Relaxed structures from a DFT study of F on N's site in Si2CN4 (Aea2)

They can include metastable forms and reference structures, such as a clean host or a free molecule. Learned potentials proposed many of the starting structures, and made any amorphous part.

A periodic cell (C24FN95Si48), relaxed in r2SCAN:
168
Lattice="0 -13.9259 0 0 0 -14.5487 10.9346 -6.963 -7.2743" pbc="T T T"
N 10.78 -8.243 -21.264
N 10.242 -17.076 -21.074
Si 7.666 -18.099 -19.402
Si 10.402 -16.762 -19.39
Si 8.714 -9.807 -19.383
N 10.78 -15.144 -19.09
N 8.292 -8.198 -19.102
C 8.162 -6.999 -19.15
N 8.013 -5.803 -19.135
N 8.886 -17.133 -18.654
N 7.504 -10.787 -18.647
N 10.236 -10.173 -18.649
Si 8.73 -16.761 -16.982
Si 7.668 -11.126 -16.969
Si 4.947 -9.779 -16.979
Si 10.401 -9.789 -16.979
Si 5.99 -4.142 -16.976
N 8.356 -15.137 -16.717
C 8.199 -13.942 -16.736
N 8.041 -12.748 -16.694
N 5.318 -8.156 -16.704
N 10.767 -8.165 -16.721
C 5.464 -6.959 -16.733
N 5.607 -5.763 -16.698
N 7.508 -17.719 -16.231
N 10.248 -17.113 -16.238
N 6.157 -10.75 -16.224
N 8.887 -10.15 -16.229
N 3.439 -10.145 -16.232
N 4.781 -3.159 -16.227
Si 7.663 -18.067 -14.555
Si 10.4 -16.74 -14.565
F 0.145 -12.524 -14.561
Si 0.542 -10.987 -14.601
Si 3.282 -9.781 -14.559
Si 8.731 -9.777 -14.556
Si 2.21 -4.151 -14.555
Si 4.93 -16.737 -14.547
Si 6.006 -11.106 -14.547
N 5.309 -15.117 -14.274
N 10.77 -15.113 -14.304
C 5.471 -13.923 -14.304
C 10.928 -13.918 -14.322
N 5.634 -12.729 -14.274
N 2.902 -8.159 -14.3
N 8.357 -8.152 -14.297
C 2.761 -6.963 -14.336
C 8.2 -6.957 -14.32
N 2.622 -5.767 -14.315
N 8.042 -5.763 -14.282
N 6.149 -17.708 -13.803
N 8.882 -17.094 -13.816
N 2.047 -10.736 -13.814
N 7.517 -10.738 -13.796
N 4.786 -10.141 -13.8
N 10.246 -10.123 -13.798
N 0.682 -3.857 -13.8
N 3.411 -3.167 -13.797
C 0.073 -0.56 -13.079
Si 8.727 -16.724 -12.143
Si 2.212 -11.108 -12.135
Si 7.673 -11.089 -12.119
Si 4.939 -9.771 -12.127
Si 10.394 -9.748 -12.125
Si 0.535 -4.173 -12.109
Si 6.001 -4.135 -12.125
Si 3.264 -2.805 -12.12
C 10.912 -20.852 -11.887
N 8.339 -15.103 -11.881
C 2.78 -13.911 -11.883
C 8.197 -13.907 -11.897
N 2.664 -12.711 -11.874
N 8.054 -12.711 -11.853
N 5.321 -8.148 -11.865
N 10.753 -8.121 -11.863
C 5.477 -6.953 -11.89
N 5.636 -5.759 -11.855
N 2.923 -15.107 -11.83
C 0.012 -6.988 -11.848
N 0.181 -5.795 -11.815
N 7.517 -17.692 -11.382
N 10.249 -17.055 -11.393
N 0.691 -10.776 -11.388
N 6.154 -10.739 -11.373
N 3.418 -10.116 -11.386
N 8.885 -10.115 -11.362
N 2.046 -3.778 -11.372
N 4.777 -3.179 -11.374
Si 7.678 -18.05 -9.707
Si 4.937 -16.741 -9.701
Si 10.382 -16.669 -9.725
Si 0.535 -11.122 -9.708
Si 6 -11.107 -9.701
Si 3.263 -9.777 -9.706
Si 8.72 -9.748 -9.685
Si 2.203 -4.141 -9.696
N 10.68 -15.033 -9.462
C 5.471 -13.925 -9.461
C 10.868 -13.844 -9.472
C 2.74 -6.959 -9.457
C 8.192 -6.942 -9.454
N 8.069 -5.745 -9.456
C 0.002 -0.009 -9.475
N 5.318 -15.12 -9.43
N 0.169 -12.743 -9.426
N 5.628 -12.73 -9.431
N 2.894 -8.154 -9.422
N 8.303 -8.142 -9.398
N 2.587 -5.763 -9.43
N 6.157 -17.711 -8.957
N 8.889 -17.08 -8.954
N 2.047 -10.749 -8.958
N 4.78 -10.137 -8.958
N 3.42 -3.17 -8.95
N 7.518 -10.749 -8.949
N 10.253 -10.061 -8.93
N 0.689 -3.781 -8.948
Si 8.719 -16.744 -7.274
Si 2.2 -11.098 -7.279
Si 7.646 -11.121 -7.276
Si 4.931 -9.777 -7.282
Si 0.527 -4.135 -7.272
Si 6 -4.146 -7.282
Si 3.267 -2.811 -7.274
Si 10.39 -9.85 -7.237
N 2.896 -15.111 -7.004
N 8.318 -15.131 -6.992
C 2.736 -13.916 -7.036
C 8.168 -13.936 -7.032
N 2.578 -12.722 -7.006
N 8.016 -12.742 -7.007
N 5.314 -8.157 -7.007
C 5.466 -6.962 -7.043
N 0.15 -5.76 -7.005
N 5.616 -5.767 -7.018
N 7.516 -17.732 -6.529
N 6.138 -10.753 -6.526
N 0.684 -10.737 -6.535
N 8.868 -10.169 -6.515
N 3.417 -10.125 -6.534
N 2.044 -3.777 -6.526
N 4.783 -3.177 -6.529
Si 4.939 -16.748 -4.853
Si 0.526 -11.078 -4.858
Si 3.267 -9.761 -4.86
Si 5.986 -11.115 -4.85
Si 2.195 -4.122 -4.846
N 5.315 -15.126 -4.583
C 5.454 -13.93 -4.613
N 0.132 -12.695 -4.578
N 5.591 -12.733 -4.58
N 2.89 -8.138 -4.582
C 2.723 -6.944 -4.608
N 2.552 -5.751 -4.571
N 6.153 -17.72 -4.106
N 2.05 -10.733 -4.121
N 4.782 -10.126 -4.108
N 0.687 -3.735 -4.096
N 3.423 -3.165 -4.102
Si 2.199 -11.07 -2.443
Si 0.526 -4.083 -2.421
Si 3.268 -2.789 -2.428
N 2.897 -15.085 -2.178
C 2.696 -13.895 -2.192
N 2.491 -12.708 -2.15
N 0.106 -5.689 -2.144
N 0.713 -10.599 -1.707
N 2.045 -3.754 -1.674

A periodic cell (C12FN47Si24), relaxed in r2SCAN:
84
Lattice="10.9346 0 0 5.4673 -6.963 -7.2743 5.4673 6.963 -7.2743" pbc="T T T"
C 20.645 -0.177 -14.29
C 16.43 -0.002 -14.334
C 13.705 0.071 -11.959
N 13.563 1.265 -12.008
N 19.204 -1.257 -11.878
N 13.853 -1.124 -11.853
C 19.09 -0.055 -11.858
N 18.954 1.14 -11.756
Si 13.154 -4.152 -9.739
Si 7.713 -4.13 -9.697
Si 10.445 -2.811 -9.726
Si 15.882 -2.798 -9.708
Si 11.477 2.822 -9.73
Si 16.95 2.832 -9.703
Si 14.19 4.138 -9.712
Si 8.757 4.161 -9.724
N 10.886 -1.2 -9.492
C 10.966 0.003 -9.529
N 11.047 1.205 -9.51
N 16.222 -1.171 -9.398
C 16.399 0.022 -9.428
N 16.57 1.215 -9.387
N 11.643 -3.805 -8.97
N 17.127 -3.746 -8.971
N 14.377 -3.21 -8.966
N 8.922 -3.116 -8.971
N 12.998 3.121 -8.966
N 7.528 3.216 -8.964
N 10.272 3.801 -8.968
N 15.716 3.806 -8.968
Si 11.481 -4.16 -7.289
Si 6.112 -4.003 -7.291
Si 14.209 -2.898 -7.284
Si 8.827 -2.7 -7.302
Si 13.115 2.734 -7.289
Si 7.687 2.912 -7.283
Si 15.811 4.101 -7.292
Si 10.444 4.155 -7.291
N 8.603 -1.042 -7.099
C 13.628 -0.093 -7.052
C 8.293 0.121 -7.062
N 13.411 1.092 -7.058
N 15.856 5.817 -7.074
N 11.011 -5.76 -7.026
F 6.102 -5.566 -7.01
N 13.835 -1.279 -6.985
N 7.992 1.284 -6.967
N 10.907 5.757 -7.033
N 13.008 -3.88 -6.533
N 7.569 -3.558 -6.517
N 15.729 -3.227 -6.537
N 10.313 -3.131 -6.539
N 11.613 3.132 -6.535
N 6.18 3.303 -6.538
N 14.347 3.657 -6.516
N 8.914 3.869 -6.544
Si 7.718 -4.059 -4.882
Si 4.953 -2.814 -4.873
Si 10.463 -2.809 -4.853
Si 6.015 2.86 -4.881
Si 14.179 4.093 -4.858
Si 8.746 4.213 -4.862
Si 13.167 -4.201 -4.845
Si 11.45 2.814 -4.848
N 5.291 -1.168 -4.685
C 5.477 0.024 -4.716
N 5.657 1.218 -4.707
N 10.872 -1.196 -4.563
C 10.94 0.008 -4.59
N 11.002 1.212 -4.552
N 11.651 -3.811 -4.108
N 6.198 -3.743 -4.118
N 3.447 -3.195 -4.118
N 8.942 -3.144 -4.107
N 12.98 3.12 -4.103
N 7.524 3.227 -4.127
N 4.778 3.787 -4.119
N 10.265 3.841 -4.116
C 8.139 -0.028 -2.276
N 8.019 1.168 -2.31
N 2.948 -1.165 -2.213
N 8.238 -1.229 -2.202
C 2.794 0.03 -2.189
N 2.652 1.225 -2.112

A periodic cell (C12FN47Si24), relaxed in HSE06:
84
Lattice="10.9346 0 0 5.4673 -6.963 -7.2743 5.4673 6.963 -7.2743" pbc="T T T"
C 16.405 -0.003 -14.354
C 11.017 -0.589 -13.129
N 13.843 -1.157 -11.885
N 19.245 -1.226 -11.858
C 13.711 0.034 -11.923
C 19.104 -0.034 -11.899
N 13.605 1.228 -11.908
N 18.942 1.154 -11.885
Si 7.668 -4.131 -9.723
Si 13.163 -4.128 -9.724
Si 10.422 -2.829 -9.736
Si 15.862 -2.747 -9.741
Si 11.473 2.805 -9.726
Si 16.939 2.866 -9.714
Si 8.744 4.162 -9.726
Si 14.194 4.176 -9.705
N 10.776 -1.196 -9.496
N 16.149 -1.102 -9.505
C 10.947 -0.01 -9.509
C 16.357 0.075 -9.48
N 11.117 1.177 -9.457
N 16.552 1.255 -9.4
N 11.646 -3.779 -8.974
N 17.128 -3.629 -8.987
N 8.919 -3.204 -8.976
N 14.371 -3.158 -8.968
N 7.514 3.222 -8.966
N 12.988 3.175 -8.973
N 10.252 3.775 -8.976
N 15.726 3.844 -8.958
F 5.632 -5.534 -7.279
Si 11.474 -4.153 -7.302
Si 6.017 -4.013 -7.333
Si 8.757 -2.815 -7.307
Si 14.189 -2.818 -7.29
Si 7.694 2.811 -7.306
Si 13.117 2.799 -7.299
Si 15.862 4.05 -7.266
Si 10.404 4.147 -7.302
N 11.078 -5.776 -7.059
N 8.375 -1.188 -7.066
C 8.254 0.004 -7.105
C 13.634 -0.015 -7.056
N 8.137 1.197 -7.096
N 10.795 5.77 -7.051
N 13.777 -1.204 -7.017
N 13.485 1.174 -7.041
N 5.321 5.66 -6.756
N 6.161 3.086 -6.555
N 8.884 3.806 -6.551
N 7.521 -3.752 -6.546
N 12.99 -3.812 -6.544
N 10.261 -3.181 -6.545
N 15.712 -3.138 -6.54
N 11.612 3.174 -6.547
N 14.344 3.741 -6.538
Si 13.141 -4.17 -4.865
Si 7.694 -4.124 -4.871
Si 4.942 -2.827 -4.86
Si 10.414 -2.802 -4.871
Si 6.018 2.788 -4.86
Si 11.45 2.822 -4.869
Si 14.192 4.119 -4.862
Si 8.733 4.179 -4.878
N 5.307 -1.203 -4.576
N 10.814 -1.178 -4.63
C 5.496 -0.021 -4.591
C 10.919 0.016 -4.639
N 5.688 1.162 -4.553
N 11.021 1.21 -4.6
N 6.171 -3.792 -4.125
N 11.63 -3.77 -4.119
N 3.431 -3.206 -4.118
N 8.897 -3.137 -4.111
N 12.979 3.141 -4.131
N 7.522 3.205 -4.123
N 4.779 3.745 -4.13
N 10.251 3.822 -4.132
N 2.94 -1.16 -2.227
C 2.701 0.015 -2.204
C 8.215 0.021 -2.199
N 8.095 1.212 -2.21
N 8.323 -1.174 -2.143
N 2.464 1.19 -2.139

A periodic cell (C12FN47Si24, charge +2), relaxed in HSE06:
84
Lattice="10.9346 0 0 5.4673 -6.963 -7.2743 5.4673 6.963 -7.2743" pbc="T T T"
C 16.416 -0.009 -14.325
C 10.689 -0.185 -13.911
F 10.674 0.973 -13.513
N 13.481 1.194 -12.102
C 13.658 0.011 -11.989
N 13.79 -1.174 -11.865
N 19.308 -1.208 -11.924
C 19.126 -0.02 -11.886
N 18.991 1.171 -11.834
Si 15.818 -2.737 -9.761
Si 7.683 -4.169 -9.699
Si 13.169 -4.178 -9.718
Si 10.451 -2.851 -9.724
Si 11.471 2.781 -9.716
Si 16.973 2.827 -9.733
Si 14.19 4.126 -9.71
Si 8.754 4.162 -9.704
C 10.953 -0.04 -9.478
C 16.381 0.036 -9.451
N 11.127 1.146 -9.499
N 16.625 1.203 -9.464
N 10.775 -1.225 -9.419
N 16.133 -1.136 -9.371
N 11.657 -3.826 -8.966
N 17.113 -3.619 -8.973
N 8.946 -3.254 -8.971
N 14.364 -3.184 -8.963
N 12.985 3.146 -8.965
N 7.521 3.221 -8.956
N 15.718 3.748 -8.969
N 10.259 3.754 -8.966
Si 11.493 -4.182 -7.286
Si 6.143 -3.426 -7.339
Si 8.862 -2.762 -7.331
Si 14.143 -2.807 -7.304
Si 7.719 2.832 -7.297
Si 13.107 2.779 -7.29
Si 15.835 3.902 -7.303
Si 10.429 4.148 -7.296
N 8.372 -1.163 -7.186
C 8.252 0.032 -7.126
N 10.852 5.761 -7.055
N 11.043 -5.776 -6.991
N 13.709 -1.218 -7.014
C 13.617 -0.022 -7.046
N 8.106 1.214 -7.028
N 13.526 1.17 -7.022
N 16.171 5.709 -7.021
N 13.027 -3.86 -6.544
N 7.564 -3.641 -6.53
N 10.319 -3.147 -6.54
N 15.697 -3.091 -6.509
N 6.193 3.158 -6.527
N 11.617 3.159 -6.53
N 14.351 3.731 -6.527
N 8.9 3.827 -6.55
Si 13.154 -4.162 -4.855
Si 7.69 -4.118 -4.861
Si 10.433 -2.8 -4.857
Si 11.461 2.812 -4.855
Si 8.733 4.165 -4.875
Si 4.944 -2.788 -4.792
Si 6.027 2.801 -4.84
Si 14.2 4.111 -4.842
N 10.76 -1.173 -4.564
C 5.491 0.002 -4.588
C 10.905 0.017 -4.591
N 5.611 1.192 -4.586
N 11.036 1.209 -4.56
N 5.377 -1.191 -4.549
N 6.165 -3.803 -4.124
N 11.649 -3.77 -4.12
N 3.429 -3.179 -4.105
N 8.918 -3.198 -4.104
N 12.99 3.142 -4.098
N 7.543 3.166 -4.117
N 4.804 3.787 -4.132
N 10.259 3.834 -4.138
N 2.981 -1.151 -2.182
C 2.666 0.002 -2.152
C 8.243 -0.023 -2.191
N 8.126 1.17 -2.178
N 8.382 -1.214 -2.131
N 2.321 1.154 -2.055

A periodic cell (C12FN47Si24, charge +1, net moment 1 μB), relaxed in HSE06:
84
Lattice="10.9346 0 0 5.4673 -6.963 -7.2743 5.4673 6.963 -7.2743" pbc="T T T"
C 16.4 -0.017 -14.327
C 10.963 -0.017 -14.238
F 10.877 0.805 -13.166
N 13.796 -1.187 -11.907
N 19.3 -1.192 -11.854
C 13.688 0.006 -11.932
C 19.117 -0.008 -11.879
N 13.578 1.202 -11.918
N 18.933 1.176 -11.854
Si 15.837 -2.764 -9.75
Si 7.689 -4.167 -9.721
Si 13.151 -4.154 -9.715
Si 10.423 -2.834 -9.714
Si 11.472 2.794 -9.703
Si 16.926 2.837 -9.715
Si 8.732 4.135 -9.7
Si 14.189 4.157 -9.706
C 10.944 -0.024 -9.467
C 16.388 0.026 -9.473
N 11.122 1.16 -9.466
N 16.526 1.212 -9.459
N 10.767 -1.21 -9.414
N 16.252 -1.169 -9.425
N 11.637 -3.805 -8.961
N 17.092 -3.722 -8.972
N 8.91 -3.218 -8.96
N 14.355 -3.155 -8.965
N 7.504 3.182 -8.962
N 12.984 3.17 -8.961
N 10.246 3.756 -8.964
N 15.707 3.797 -8.962
Si 11.478 -4.176 -7.287
Si 6.096 -3.689 -7.321
Si 8.809 -2.797 -7.302
Si 14.155 -2.806 -7.295
Si 7.67 2.816 -7.293
Si 13.136 2.814 -7.286
Si 10.41 4.131 -7.292
Si 15.857 4.114 -7.288
N 8.344 -1.2 -7.051
C 8.193 -0.005 -7.074
N 11.072 -5.788 -7.016
N 13.824 -1.189 -6.996
C 13.667 0.001 -7.037
N 8.017 1.176 -7.049
N 13.519 1.187 -7.021
N 10.788 5.757 -7.038
N 16.192 5.776 -6.999
N 7.549 -3.755 -6.529
N 12.993 -3.812 -6.535
N 10.281 -3.178 -6.533
N 15.69 -3.174 -6.51
N 6.163 3.195 -6.534
N 11.623 3.165 -6.537
N 8.892 3.77 -6.545
N 14.35 3.784 -6.532
Si 13.132 -4.157 -4.851
Si 10.414 -2.797 -4.856
Si 5.999 2.817 -4.86
Si 11.462 2.82 -4.863
Si 8.719 4.146 -4.879
Si 14.199 4.147 -4.854
Si 7.69 -4.144 -4.832
Si 4.936 -2.813 -4.805
N 5.338 -1.194 -4.621
N 10.772 -1.168 -4.618
C 5.474 -0.001 -4.636
C 10.923 0.019 -4.615
N 5.616 1.187 -4.615
N 11.07 1.209 -4.561
N 6.167 -3.792 -4.106
N 11.626 -3.762 -4.109
N 3.421 -3.19 -4.103
N 8.896 -3.16 -4.109
N 7.516 3.173 -4.114
N 12.978 3.174 -4.108
N 4.78 3.776 -4.111
N 10.242 3.808 -4.13
N 2.925 -1.19 -2.17
N 8.33 -1.187 -2.163
C 2.702 -0.015 -2.183
C 8.218 0.006 -2.189
N 8.106 1.2 -2.16
N 2.473 1.164 -2.142

A periodic cell (C12FN47Si24, charge +2), relaxed in DD-RSH-CAM:
84
Lattice="10.9346 0 0 5.4673 -6.963 -7.2743 5.4673 6.963 -7.2743" pbc="T T T"
C 16.415 -0.004 -14.347
C 10.697 -0.258 -13.917
F 10.709 0.884 -13.529
N 13.434 1.196 -12.091
N 19.373 -1.189 -11.986
C 13.659 0.025 -12.004
N 13.842 -1.149 -11.913
C 19.14 -0.018 -11.936
N 18.959 1.159 -11.884
Si 13.162 -4.166 -9.704
Si 7.694 -4.147 -9.69
Si 10.45 -2.827 -9.713
Si 15.824 -2.757 -9.744
Si 11.456 2.809 -9.703
Si 16.967 2.805 -9.716
Si 14.194 4.134 -9.691
Si 8.731 4.166 -9.69
N 10.767 -1.189 -9.488
C 10.95 -0.011 -9.515
C 16.392 0.019 -9.486
N 11.131 1.167 -9.515
N 16.668 1.171 -9.481
N 16.118 -1.141 -9.433
N 11.665 -3.78 -8.944
N 17.127 -3.613 -8.944
N 8.952 -3.233 -8.948
N 14.378 -3.21 -8.94
N 7.501 3.232 -8.933
N 12.956 3.2 -8.945
N 15.698 3.69 -8.94
N 10.232 3.761 -8.947
Si 11.501 -4.175 -7.277
Si 6.139 -3.444 -7.314
Si 8.871 -2.765 -7.303
Si 14.15 -2.8 -7.292
Si 7.712 2.82 -7.283
Si 13.082 2.784 -7.285
Si 15.827 3.853 -7.282
Si 10.408 4.158 -7.281
N 13.766 -1.198 -7.054
N 8.463 -1.148 -7.144
C 8.288 0.031 -7.124
C 13.598 -0.019 -7.087
N 8.098 1.201 -7.069
N 13.429 1.156 -7.076
N 10.771 5.783 -7.064
N 11.124 -5.788 -7.034
N 16.157 5.644 -7.013
N 13.015 -3.816 -6.518
N 7.557 -3.614 -6.51
N 10.309 -3.189 -6.509
N 15.695 -3.099 -6.491
N 6.188 3.128 -6.506
N 11.614 3.195 -6.51
N 14.352 3.674 -6.506
N 8.892 3.805 -6.525
Si 8.73 4.169 -4.861
Si 13.148 -4.161 -4.841
Si 7.682 -4.107 -4.846
Si 4.929 -2.781 -4.777
Si 10.432 -2.803 -4.838
Si 6.026 2.794 -4.818
Si 11.459 2.813 -4.844
Si 14.203 4.113 -4.84
N 5.301 -1.172 -4.552
N 10.739 -1.167 -4.604
C 5.485 0.004 -4.576
C 10.923 0.011 -4.624
N 5.674 1.177 -4.559
N 11.102 1.189 -4.594
N 6.168 -3.76 -4.101
N 11.651 -3.761 -4.093
N 3.43 -3.203 -4.082
N 8.922 -3.205 -4.081
N 7.523 3.208 -4.091
N 12.969 3.194 -4.077
N 4.79 3.761 -4.108
N 10.237 3.789 -4.11
N 2.937 -1.149 -2.209
C 2.676 0.011 -2.185
C 8.25 -0.012 -2.213
N 8.065 1.165 -2.212
N 8.46 -1.187 -2.15
N 2.384 1.172 -2.101

A periodic cell (C12FN47Si24, charge +1, net moment 1 μB), relaxed in DD-RSH-CAM:
84
Lattice="10.9346 0 0 5.4673 -6.963 -7.2743 5.4673 6.963 -7.2743" pbc="T T T"
C 16.405 -0.004 -14.325
N 13.437 1.18 -11.979
N 13.868 -1.162 -11.873
N 19.304 -1.191 -11.891
C 13.656 0.008 -11.94
C 19.134 -0.012 -11.909
N 18.966 1.168 -11.887
Si 7.694 -4.151 -9.682
Si 13.138 -4.16 -9.684
Si 10.423 -2.82 -9.689
Si 15.832 -2.783 -9.711
Si 11.45 2.812 -9.677
Si 16.941 2.814 -9.681
Si 8.722 4.15 -9.67
Si 14.19 4.136 -9.674
N 10.757 -1.184 -9.463
C 10.935 -0.005 -9.49
C 16.398 0.006 -9.47
N 11.113 1.173 -9.474
N 16.633 1.169 -9.462
N 16.168 -1.165 -9.427
N 11.64 -3.773 -8.92
N 17.107 -3.698 -8.928
N 8.918 -3.205 -8.921
N 14.366 -3.211 -8.92
N 7.496 3.211 -8.913
N 12.953 3.199 -8.923
N 15.689 3.725 -8.921
N 10.226 3.762 -8.92
Si 11.477 -4.163 -7.254
Si 6.08 -3.703 -7.281
Si 8.81 -2.778 -7.265
Si 14.153 -2.807 -7.266
Si 7.677 2.825 -7.253
Si 13.115 2.807 -7.258
Si 15.848 4.061 -7.256
Si 10.4 4.151 -7.254
N 8.42 -1.162 -7.053
C 8.231 0.018 -7.069
C 13.639 -0.006 -7.06
N 11.127 -5.79 -7.024
N 13.836 -1.182 -7.033
N 8.031 1.188 -7.044
N 13.445 1.166 -7.044
N 16.156 5.743 -6.953
N 10.745 5.785 -7.034
F 5.618 -5.963 -6.886
N 12.982 -3.786 -6.495
N 7.529 -3.687 -6.489
N 10.267 -3.199 -6.489
N 15.684 -3.16 -6.476
N 6.168 3.185 -6.493
N 11.622 3.199 -6.494
N 14.354 3.73 -6.49
N 8.893 3.777 -6.498
Si 13.141 -4.163 -4.824
Si 7.67 -4.135 -4.814
Si 4.92 -2.794 -4.776
Si 10.417 -2.82 -4.819
Si 6.004 2.817 -4.822
Si 11.458 2.805 -4.83
Si 14.191 4.137 -4.825
Si 8.726 4.158 -4.836
N 5.261 -1.166 -4.592
N 10.744 -1.182 -4.596
C 5.468 0.008 -4.612
C 10.927 -0.005 -4.615
N 5.676 1.178 -4.596
N 11.108 1.174 -4.59
N 11.639 -3.773 -4.071
N 6.163 -3.75 -4.072
N 3.423 -3.205 -4.062
N 8.906 -3.211 -4.067
N 7.504 3.212 -4.071
N 12.963 3.187 -4.065
N 4.764 3.751 -4.075
N 10.231 3.763 -4.081
N 2.924 -1.165 -2.2
N 8.405 -1.186 -2.173
C 2.71 0.004 -2.185
C 8.209 -0.011 -2.208
N 8.021 1.166 -2.197
N 2.485 1.177 -2.118
C 11.005 -0.204 -0.216

A periodic cell (C12FN47Si24), relaxed in DD-RSH-CAM:
84
Lattice="10.9346 0 0 5.4673 -6.963 -7.2743 5.4673 6.963 -7.2743" pbc="T T T"
C 16.404 -0.002 -14.374
C 11.016 -0.634 -13.202
N 19.277 -1.211 -11.904
N 13.869 -1.142 -11.913
C 13.696 0.037 -11.949
C 19.109 -0.03 -11.93
N 18.924 1.148 -11.911
N 13.548 1.219 -11.942
Si 7.669 -4.129 -9.703
Si 13.161 -4.131 -9.71
Si 10.424 -2.823 -9.724
Si 15.86 -2.759 -9.728
Si 11.465 2.813 -9.716
Si 16.943 2.847 -9.705
Si 8.736 4.164 -9.71
Si 14.193 4.165 -9.695
N 10.749 -1.18 -9.524
N 16.137 -1.111 -9.526
C 10.943 -0.004 -9.538
C 16.375 0.052 -9.508
N 11.136 1.172 -9.497
N 16.607 1.219 -9.443
N 17.134 -3.617 -8.961
N 8.93 -3.216 -8.955
N 10.235 3.759 -8.954
N 11.656 -3.755 -8.95
N 14.379 -3.181 -8.947
N 7.503 3.235 -8.945
N 12.965 3.205 -8.95
N 15.703 3.776 -8.938
Si 11.482 -4.154 -7.285
Si 6.029 -3.961 -7.304
Si 8.777 -2.803 -7.294
Si 14.19 -2.806 -7.28
Si 7.693 2.809 -7.293
Si 13.098 2.8 -7.286
Si 15.854 3.994 -7.255
Si 10.393 4.152 -7.287
F 5.683 -5.469 -7.214
N 11.117 -5.787 -7.084
N 8.445 -1.165 -7.095
N 13.786 -1.188 -7.058
C 8.281 0.013 -7.126
C 13.608 -0.012 -7.091
N 8.124 1.192 -7.118
N 13.423 1.163 -7.081
N 10.757 5.784 -7.076
N 5.3 5.614 -6.811
N 12.989 -3.786 -6.528
N 7.522 -3.688 -6.519
N 10.262 -3.203 -6.523
N 15.707 -3.118 -6.519
N 6.169 3.073 -6.528
N 11.61 3.202 -6.523
N 14.347 3.692 -6.512
N 8.885 3.788 -6.527
Si 13.143 -4.168 -4.858
Si 7.688 -4.116 -4.859
Si 10.418 -2.809 -4.856
Si 11.45 2.822 -4.853
Si 14.188 4.118 -4.852
Si 8.729 4.182 -4.863
Si 4.933 -2.813 -4.84
Si 6.017 2.786 -4.838
C 10.926 0.01 -4.657
N 5.268 -1.184 -4.576
N 10.777 -1.173 -4.647
C 5.486 -0.014 -4.589
N 5.706 1.155 -4.553
N 11.071 1.192 -4.628
N 6.174 -3.759 -4.106
N 11.645 -3.755 -4.098
N 3.434 -3.22 -4.095
N 8.91 -3.167 -4.09
N 7.511 3.226 -4.1
N 12.965 3.173 -4.1
N 4.768 3.732 -4.11
N 10.234 3.791 -4.109
N 8.381 -1.165 -2.173
N 2.952 -1.15 -2.241
C 2.704 0.016 -2.223
C 8.223 0.017 -2.218
N 2.458 1.183 -2.172
N 8.059 1.197 -2.227
